Relaxed structures: Ge3N4

The amount of C in Ge3N4 was varied, by putting it in place of one N atom in cells of 56, 28 and 14 atoms. In each cell the atoms and the lattice relaxed.

C substituting for N in Ge3N4 (I-43d), 3.12% C, spin-polarized, relaxed in PBEsol:
{"group": "R3", "cell": {"a": 9.674, "c": 23.52}, "sites": [["C", "3a", 0, 0, 0.1378], ["Ge", "9b", 0.0398, 0.8324, 0.8965], ["Ge", "9b", 0.0411, 0.2093, 0.2697], ["Ge", "9b", 0.0412, 0.8335, 0.646], ["Ge", "9b", 0.0412, 0.2075, 0.7713], ["Ge", "9b", 0.0417, 0.8288, 0.1454], ["Ge", "9b", 0.0423, 0.2077, 0.5206], ["Ge", "9b", 0.0423, 0.2108, 0.0217], ["Ge", "9b", 0.0441, 0.8361, 0.395], ["N", "3a", 0, 0, 0.0189], ["N", "3a", 0, 0, 0.2587], ["N", "3a", 0, 0, 0.3851], ["N", "3a", 0, 0, 0.5117], ["N", "3a", 0, 0, 0.6382], ["N", "3a", 0, 0, 0.7639], ["N", "3a", 0, 0, 0.892], ["N", "9b", 0.0119, 0.5327, 0.7453], ["N", "9b", 0.0135, 0.4817, 0.8705], ["N", "9b", 0.017, 0.5332, 0.9948], ["N", "9b", 0.0173, 0.483, 0.6209], ["N", "9b", 0.0176, 0.4822, 0.1203], ["N", "9b", 0.0177, 0.4832, 0.3711], ["N", "9b", 0.0177, 0.5338, 0.246], ["N", "9b", 0.0216, 0.5389, 0.4961]]}

C substituting for N in Ge3N4 (I-43d), 6.25% C, spin-polarized, relaxed in PBEsol:
{"group": "R3", "cell": {"a": 9.715, "c": 11.724}, "sites": [["C", "3a", 0, 0, 0.2776], ["Ge", "9b", 0.1621, 0.4543, 0.9577], ["Ge", "9b", 0.1655, 0.7073, 0.207], ["Ge", "9b", 0.1662, 0.7096, 0.7097], ["Ge", "9b", 0.1685, 0.4596, 0.458], ["N", "3a", 0, 0, 0.0356], ["N", "3a", 0, 0, 0.519], ["N", "3a", 0, 0, 0.7784], ["N", "9b", 0.1467, 0.3461, 0.8243], ["N", "9b", 0.1485, 0.8011, 0.075], ["N", "9b", 0.1489, 0.7977, 0.5743], ["N", "9b", 0.1503, 0.3552, 0.3237]]}

C substituting for N in Ge3N4 (I-43d), 12.5% C, spin-polarized, relaxed in PBEsol:
{"group": "R3", "cell": {"a": 9.798, "c": 5.823}, "sites": [["C", "3a", 0, 0, 0.0607], ["Ge", "9b", 0.0415, 0.8308, 0.0823], ["Ge", "9b", 0.0421, 0.2102, 0.5836], ["N", "3a", 0, 0, 0.554], ["N", "9b", 0.0146, 0.4809, 0.9825], ["N", "9b", 0.0177, 0.537, 0.4801]]}
